Relaxed structures: Ta2Nb4MoC7

The amount of Sn in Ta2Nb4MoC7 was varied, by putting it in place of one Ta atom in cells of 42 and 28 atoms. In each cell the atoms and the lattice relaxed.

Ta2Nb4MoC7 (R-3m), relaxed in PBEsol:
{"group": "R-3m", "cell": {"a": 3.133, "c": 53.685}, "sites": [["C", "3b", 0, 0, 0.5], ["C", "6c", 0, 0, 0.0709], ["C", "6c", 0, 0, 0.2149], ["C", "6c", 0, 0, 0.3562], ["Mo", "3a", 0, 0, 0], ["Nb", "6c", 0, 0, 0.1428], ["Nb", "6c", 0, 0, 0.2864], ["Ta", "6c", 0, 0, 0.4281]]}

Sn substituting for Ta in Ta2Nb4MoC7 (R-3m), 16.7% Sn, relaxed in r2SCAN:
42
Lattice="0.0002 5.4848 -0.0004 4.75 -2.7422 -0.0004 -1.581 -0.9128 -18.0332" pbc="T T T"
C 3.164 -1.829 -16.781
C 1.586 0.92 -16.781
C 0.006 3.656 -16.781
Nb 0.001 -0.002 -15.468
Nb 3.166 0.002 -15.468
Nb 1.583 2.742 -15.479
C 1.586 -0.913 -14.189
C -0.001 1.828 -14.19
C 3.169 1.83 -14.19
Ta 3.169 -1.827 -12.933
Ta 1.586 0.915 -12.937
Ta 0.002 3.659 -12.937
C 0.001 0.001 -11.645
C 3.168 0 -11.645
C 1.585 2.744 -11.645
Nb 1.576 -0.91 -10.296
Nb 0.009 1.833 -10.298
Nb 3.167 1.819 -10.296
C 3.168 -1.828 -9.056
C 1.584 0.916 -9.039
C 0.002 3.656 -9.039
Nb -0.002 0.003 -7.788
Nb 3.169 -0.003 -7.788
Nb 1.589 2.746 -7.785
C 1.566 -0.903 -6.424
C 0.019 1.839 -6.423
C 3.167 1.808 -6.424
Sn 3.167 -1.828 -5.119
Ta 1.585 0.913 -5.137
Ta 0 3.659 -5.137
C 0.024 -0.013 -3.808
C 3.167 0.028 -3.808
C 1.561 2.729 -3.809
Nb -0.011 1.822 -2.455
Nb 1.595 -0.921 -2.449
Nb 3.167 1.841 -2.45
C 3.168 -1.828 -1.173
C 1.584 0.915 -1.233
C 0.002 3.656 -1.233
Mo 0.048 -0.022 -0.043
Mo 3.172 0.052 -0.044
Mo 1.536 2.715 -0.039

Sn substituting for Ta in Ta2Nb4MoC7 (R-3m), 16.7% Sn, relaxed in PBEsol:
42
Lattice="0 5.4481 -0.0002 4.7181 -2.7241 -0.0002 -1.5716 -0.9074 -17.9227" pbc="T T T"
C 3.139 -1.82 -16.683
C 1.574 0.916 -16.683
C 0.008 3.629 -16.683
Nb 0.002 -0.001 -15.378
Nb 3.145 0.002 -15.379
Nb 1.572 2.724 -15.383
C 1.575 -0.907 -14.109
C -0.002 1.815 -14.109
C 3.148 1.818 -14.109
Ta 3.147 -1.815 -12.853
Ta 1.574 0.908 -12.857
Ta 0.001 3.634 -12.857
C 0 0.001 -11.569
C 3.146 -0.001 -11.57
C 1.574 2.725 -11.57
Nb 1.565 -0.904 -10.239
Nb 0.01 1.822 -10.24
Nb 3.145 1.807 -10.239
C 3.146 -1.816 -9.001
C 1.573 0.909 -8.985
C 0.001 3.631 -8.985
Nb -0.002 0.001 -7.738
Nb 3.146 -0.002 -7.738
Nb 1.576 2.726 -7.735
C 1.555 -0.898 -6.396
C 0.018 1.827 -6.395
C 3.145 1.796 -6.396
Sn 3.146 -1.816 -5.091
Ta 1.574 0.906 -5.1
Ta -0.001 3.634 -5.1
C 0.023 -0.013 -3.775
C 3.146 0.026 -3.775
C 1.55 2.711 -3.776
Nb 1.583 -0.913 -2.441
Nb -0.011 1.81 -2.446
Nb 3.146 1.827 -2.441
C 3.147 -1.815 -1.16
C 1.571 0.91 -1.218
C 0.001 3.63 -1.218
Mo 0.042 -0.024 -0.027
Mo 3.145 0.048 -0.027
Mo 1.532 2.701 -0.029

Sn substituting for Ta in Ta2Nb4MoC7 (R-3m), 25% Sn, relaxed in r2SCAN:
28
Lattice="1.5816 -2.7395 0 -1.5816 -2.7395 0 -1.5816 0.9132 -36.2966" pbc="T T T"
C -1.582 -2.739 -35.11
Nb -1.582 -0.913 -33.806
C 0 -1.826 -32.512
Ta -1.582 -2.739 -31.25
C -1.582 -0.913 -29.964
Nb 0 -1.826 -28.608
C -1.582 -2.739 -27.353
Nb -1.582 -0.913 -26.122
C 0 -1.826 -24.731
Sn -1.582 -2.739 -23.308
C -1.582 -0.913 -21.853
Nb 0 -1.826 -20.475
C -1.582 -2.739 -19.26
Mo 0 -3.653 -18.102
C 0 -1.826 -16.782
Nb -1.582 -2.739 -15.473
C 0 -3.653 -14.192
Ta 0 -1.826 -12.939
C -1.582 -2.739 -11.645
Nb 0 -3.653 -10.313
C 0 -1.826 -9.038
Nb -1.582 -2.739 -7.762
C 0 -3.653 -6.435
Ta 0 -1.826 -5.159
C -1.582 -2.739 -3.881
Nb 0 -3.653 -2.58
C 0 -1.826 -1.293
Mo -1.582 -2.739 -0.059

Sn substituting for Ta in Ta2Nb4MoC7 (R-3m), 25% Sn, relaxed in PBEsol:
28
Lattice="1.5711 -2.7213 0 -1.5711 -2.7213 0 -1.5711 0.9071 -36.107" pbc="T T T"
C -1.571 -2.721 -34.94
Nb -1.571 -0.907 -33.64
C 0 -1.814 -32.361
Ta -1.571 -2.721 -31.103
C -1.571 -0.907 -29.817
Nb 0 -1.814 -28.479
C -1.571 -2.721 -27.23
Nb -1.571 -0.907 -26.002
C 0 -1.814 -24.627
Sn -1.571 -2.721 -23.186
C -1.571 -0.907 -21.714
Nb 0 -1.814 -20.35
C -1.571 -2.721 -19.135
Mo 0 -3.628 -17.978
C 0 -1.814 -16.686
Nb -1.571 -2.721 -15.382
C 0 -3.628 -14.113
Ta 0 -1.814 -12.86
C -1.571 -2.721 -11.572
Nb 0 -3.628 -10.256
C 0 -1.814 -8.985
Nb -1.571 -2.721 -7.715
C 0 -3.628 -6.406
Ta 0 -1.814 -5.131
C -1.571 -2.721 -3.856
Nb 0 -3.628 -2.569
C 0 -1.814 -1.286
Mo -1.571 -2.721 -0.065
